Trigonal CuZn3O4 from first principles

This crystal was modelled from MgZn3O4 (P3m1; itself made from ZnO by substitution) by replacing Mg by Cu.

How was it computed?
Quantum ESPRESSO relaxed the cell in PBEsol, with GBRV 1.5 ultrasoft PBEsol pseudopotentials, cutoffs of 60 Ry for the orbitals and 480 Ry for the density, and Gaussian smearing of 0.1 eV. A copy was also relaxed with the machine-learned potential MACE-MPA-0.

Computing times, on virtual CPUs of a shared server
Method | k-points | One run
PBEsol (Quantum ESPRESSO) | 12×12×4 | 4 min on 16 CPUs
MACE-MPA-0 | n/a | under 1 s on 1 CPU
One run is the wall time to compute the 8-atom cell from scratch, at fixed geometry with those k-points, plus any analysis of its bands, orbitals and charges, which differs between methods.

The density of states is a broadened average over interpolated bands, and can be 20% or more from the value at the Fermi level itself. PBEsol often misses the gap of magnetic compounds like this one. The spins were started parallel, and another order may lie lower.

Where are the atoms?
data_CuZn3O4
_symmetry_space_group_name_H-M 'P3m1'
_symmetry_Int_Tables_number 156
_cell_length_a 3.215
_cell_length_b 3.215
_cell_length_c 10.438
_cell_angle_alpha 90
_cell_angle_beta 90
_cell_angle_gamma 120
loop_
_atom_site_label
_atom_site_fract_x
_atom_site_fract_y
_atom_site_fract_z
O1 0.3333 0.6667 0.4399
O2 0 0 0.1925
O3 0.3333 0.6667 0.9405
O4 0 0 0.6896
Cu1 0.3333 0.6667 0.2475
Zn1 0 0 0.002
Zn2 0.3333 0.6667 0.75
Zn3 0 0 0.4987

What does the calculation predict?
Property | Method and value
Formation energy (eV/atom) | MACE-MPA-0 gives −1.301
Spin moment per atom (μB) | PBEsol gives 0.05
Volume per atom (Å³) | PBEsol gives 11.68, MACE-MPA-0 gives 12.27
Bulk modulus (GPa) | MACE-MPA-0 gives 128
Density of states at E_F (states/eV per atom) | PBEsol gives 0.42

It has no band gap in PBEsol, and the states at the Fermi level are mainly Cu d and O p.

What is known of its stability?
At 0 K, MACE-MPA-0 finds no imaginary vibration in a supercell of 32 atoms.